Monoclinic AlGa3N2P2 from first principles

AlGa3N2P2 was modelled from Ga2NP (Pmn21; itself made from GaN by substitution) by replacing 25% of the Ga by Al in an ordered pattern.

The geometry is from PBEsol (VASP, 520 eV cutoff) under symmetry constraints. Values from the machine-learned potential MACE-MPA-0 follow a separate relaxation.

Computing times, on virtual CPUs of a shared server
Method | k-points | One run
PBEsol (VASP) | 7×4×4 | 2.2 min on 1 CPU
SCAN (VASP) | 7×4×4 | 5.9 min on 1 CPU
HSEsol (VASP) | 4×2×2 | 4.5 min on 2 CPUs
MACE-MPA-0 | n/a | under 1 s on 1 CPU
One run is the wall time to compute the 8-atom cell from scratch, at fixed geometry with those k-points, plus any analysis of its bands, orbitals and charges, which differs between methods.

The formation energy's elemental references include orthorhombic P.

The crystal is monoclinic (Pm). Its primitive cell in extended XYZ format, in Å:
8
Lattice="3.4564 0 0 0 6.1597 -0.0295 0 -0.0272 5.6457" pbc="T T T"
N 1.728 5.757 0.671
N 0 0.351 3.438
P 0 2.483 0.723
P 1.728 3.663 3.535
Al 1.728 5.848 2.623
Ga 0 0.3 5.474
Ga 0 2.284 3.005
Ga 1.728 3.856 0.173

Al has 3 N at 1.95 to 2.01 and 1 P at 2.37 Å.

Method | Formation energy (eV/atom) | Volume per atom (Å³) | Bulk modulus (GPa)
PBEsol | −0.453 | 15.02 | 119
MACE-MPA-0 | −0.414 | 15.50 | 85

It has no band gap in PBEsol.

At 0 K, PBEsol finds no imaginary vibration at the zone centre. Its PBEsol energy of mixing from Ga2NP and Al2NP in the Pmn21 structure is −32 meV/atom.